Orthorhombic TiNb2MoS8 from first principles

TiNb2MoS8 was modelled from ZrNb2MoS8 (Imm2; itself made from MoS2 by substitution) by replacing Zr by Ti.

How was it computed?
We optimised the atoms and lattice with plane-wave r2SCAN+D3(BJ) in VASP, keeping the symmetry.

Computing times, on virtual CPUs of a shared Intel Xeon server
Method | k-points | One run
r2SCAN+D3(BJ) (VASP) | 9×9×9 | 4.7 min on 12 CPUs
One run is the wall time to compute the 12-atom cell from scratch, at fixed geometry with those k-points, plus any analysis of its bands, orbitals and charges, which differs between methods.

The formation energy's elemental references include the S8 molecule. The density of states is a broadened average over interpolated bands, and can be 20% or more from the value at the Fermi level itself.

What does the calculation predict?
Method | Formation energy (eV/atom) | Volume per atom (Å³) | Density of states within 0.4 eV of E_F (states/eV per atom)
r2SCAN+D3(BJ) | −1.205 | 18.97 | 0.61

It has no band gap in r2SCAN+D3(BJ), and the states at the Fermi level are mainly Nb d and S p. The tight-binding model GFN1-xTB disagrees on the density of states within 0.4 eV of E_F, giving 0.86 states/eV per atom.

Where are the atoms?
The crystal is orthorhombic (Imm2). Its primitive cell in POSCAR format:
TiNb2MoS8
1.0
-3.275 0 0
0 0 -5.7338
1.6375 -12.1219 -2.8669
S Ti Nb Mo
8 1 2 1
Direct
0.938 0.7338 0.876
0.3145 0.0188 0.629
0.062 0.6098 0.124
0.1856 0.1475 0.3711
0.4376 0.2278 0.8751
0.8144 0.5186 0.6289
0.5624 0.1029 0.1249
0.6855 0.6478 0.371
0 0.3266 0
0.75 0.9157 0.4999
0.25 0.4157 0.5001
0.5 0.8351 0